Relaxed structures: MgAg2Sn

In MgAg2Sn, every Sn atom was replaced by Zn or Cd. Each began in the structure of MgAg2Sn, and the atoms and the lattice relaxed within its symmetry.

MgAg2Sn (P4/mmm), relaxed in PBEsol (VASP):
{"group": "P4/mmm", "cell": {"a": 4.279, "c": 4.127}, "sites": [["Ag", "2e", 0, 0.5, 0.5], ["Mg", "1a", 0, 0, 0], ["Sn", "1c", 0.5, 0.5, 0]]}

MgAg2Sn (P4/mmm), relaxed in LDA (GPAW):
{"group": "P4/mmm", "cell": {"a": 4.233, "c": 4.061}, "sites": [["Ag", "2e", 0, 0.5, 0.5], ["Mg", "1a", 0, 0, 0], ["Sn", "1c", 0.5, 0.5, 0]]}

MgAg2Sn (P4/mmm), relaxed in LAK (VASP):
{"group": "P4/mmm", "cell": {"a": 4.376, "c": 4.383}, "sites": [["Ag", "2e", 0, 0.5, 0.5], ["Mg", "1a", 0, 0, 0], ["Sn", "1c", 0.5, 0.5, 0]]}

MgAg2Sn (P4/mmm), relaxed in HISS (our DFT code):
{"group": "P4/mmm", "cell": {"a": 4.313, "c": 4.214}, "sites": [["Ag", "2e", 0, 0.5, 0.5], ["Mg", "1a", 0, 0, 0], ["Sn", "1c", 0.5, 0.5, 0]]}

MgAg2Sn (P4/mmm), relaxed in HSE06 (our DFT code):
{"group": "P4/mmm", "cell": {"a": 4.32, "c": 4.212}, "sites": [["Ag", "2e", 0, 0.5, 0.5], ["Mg", "1a", 0, 0, 0], ["Sn", "1c", 0.5, 0.5, 0]]}

MgAg2Zn (P4/mmm), relaxed in r2SCAN (our DFT code) (doubtful: the k-mesh, or the interpolation on it, may be too coarse):
{"group": "P4/mmm", "cell": {"a": 4.267, "c": 3.661}, "sites": [["Ag", "2e", 0, 0.5, 0.5], ["Mg", "1a", 0, 0, 0], ["Zn", "1c", 0.5, 0.5, 0]]}

MgAg2Zn (P4/mmm), relaxed in PBEsol (VASP) (doubtful: the k-mesh, or the interpolation on it, may be too coarse):
{"group": "P4/mmm", "cell": {"a": 4.23, "c": 3.643}, "sites": [["Ag", "2e", 0, 0.5, 0.5], ["Mg", "1a", 0, 0, 0], ["Zn", "1c", 0.5, 0.5, 0]]}

MgAg2Zn (P4/mmm), relaxed in LDA (GPAW) (doubtful: the k-mesh, or the interpolation on it, may be too coarse):
{"group": "P4/mmm", "cell": {"a": 4.175, "c": 3.583}, "sites": [["Ag", "2e", 0, 0.5, 0.5], ["Mg", "1a", 0, 0, 0], ["Zn", "1c", 0.5, 0.5, 0]]}

MgAg2Zn (P4/mmm), relaxed in HISS (our DFT code) (doubtful: the k-mesh, or the interpolation on it, may be too coarse):
{"group": "P4/mmm", "cell": {"a": 4.372, "c": 3.583}, "sites": [["Ag", "2e", 0, 0.5, 0.5], ["Mg", "1a", 0, 0, 0], ["Zn", "1c", 0.5, 0.5, 0]]}

MgAg2Zn (P4/mmm), relaxed in HSE06 (our DFT code) (doubtful: the k-mesh, or the interpolation on it, may be too coarse):
{"group": "P4/mmm", "cell": {"a": 4.374, "c": 3.588}, "sites": [["Ag", "2e", 0, 0.5, 0.5], ["Mg", "1a", 0, 0, 0], ["Zn", "1c", 0.5, 0.5, 0]]}

MgAg2Cd (P4/mmm), relaxed in r2SCAN (our DFT code):
{"group": "P4/mmm", "cell": {"a": 4.603, "c": 3.469}, "sites": [["Ag", "2e", 0, 0.5, 0.5], ["Cd", "1c", 0.5, 0.5, 0], ["Mg", "1a", 0, 0, 0]]}

MgAg2Cd (P4/mmm), relaxed in PBEsol (VASP):
{"group": "P4/mmm", "cell": {"a": 4.56, "c": 3.445}, "sites": [["Ag", "2e", 0, 0.5, 0.5], ["Cd", "1c", 0.5, 0.5, 0], ["Mg", "1a", 0, 0, 0]]}

MgAg2Cd (P4/mmm), relaxed in LDA (GPAW):
{"group": "P4/mmm", "cell": {"a": 4.476, "c": 3.417}, "sites": [["Ag", "2e", 0, 0.5, 0.5], ["Cd", "1c", 0.5, 0.5, 0], ["Mg", "1a", 0, 0, 0]]}

MgAg2Cd (P4/mmm), relaxed in LAK (VASP):
{"group": "P4/mmm", "cell": {"a": 4.742, "c": 3.557}, "sites": [["Ag", "2e", 0, 0.5, 0.5], ["Cd", "1c", 0.5, 0.5, 0], ["Mg", "1a", 0, 0, 0]]}

MgAg2Cd (P4/mmm), relaxed in HISS (our DFT code):
{"group": "P4/mmm", "cell": {"a": 4.641, "c": 3.483}, "sites": [["Ag", "2e", 0, 0.5, 0.5], ["Cd", "1c", 0.5, 0.5, 0], ["Mg", "1a", 0, 0, 0]]}

MgAg2Cd (P4/mmm), relaxed in HSE06 (our DFT code):
{"group": "P4/mmm", "cell": {"a": 4.628, "c": 3.51}, "sites": [["Ag", "2e", 0, 0.5, 0.5], ["Cd", "1c", 0.5, 0.5, 0], ["Mg", "1a", 0, 0, 0]]}

MgAg2Zn (P4/mmm), held on the lattice of MgAg2Sn, relaxed in r2SCAN (our DFT code):
{"group": "P4/mmm", "cell": {"a": 4.298, "c": 4.206}, "sites": [["Ag", "2e", 0, 0.5, 0.5], ["Mg", "1a", 0, 0, 0], ["Zn", "1c", 0.5, 0.5, 0]]}

MgAg2Zn (P4/mmm), held on the lattice of MgAg2Sn, relaxed in PBEsol (VASP):
{"group": "P4/mmm", "cell": {"a": 4.279, "c": 4.127}, "sites": [["Ag", "2e", 0, 0.5, 0.5], ["Mg", "1a", 0, 0, 0], ["Zn", "1c", 0.5, 0.5, 0]]}

MgAg2Zn (P4/mmm), held on the lattice of MgAg2Sn, relaxed in LDA (GPAW):
{"group": "P4/mmm", "cell": {"a": 4.233, "c": 4.061}, "sites": [["Ag", "2e", 0, 0.5, 0.5], ["Mg", "1a", 0, 0, 0], ["Zn", "1c", 0.5, 0.5, 0]]}

MgAg2Zn (P4/mmm), held on the lattice of MgAg2Sn, relaxed in HISS (our DFT code):
{"group": "P4/mmm", "cell": {"a": 4.313, "c": 4.214}, "sites": [["Ag", "2e", 0, 0.5, 0.5], ["Mg", "1a", 0, 0, 0], ["Zn", "1c", 0.5, 0.5, 0]]}

MgAg2Zn (P4/mmm), held on the lattice of MgAg2Sn, relaxed in HSE06 (our DFT code):
{"group": "P4/mmm", "cell": {"a": 4.32, "c": 4.212}, "sites": [["Ag", "2e", 0, 0.5, 0.5], ["Mg", "1a", 0, 0, 0], ["Zn", "1c", 0.5, 0.5, 0]]}
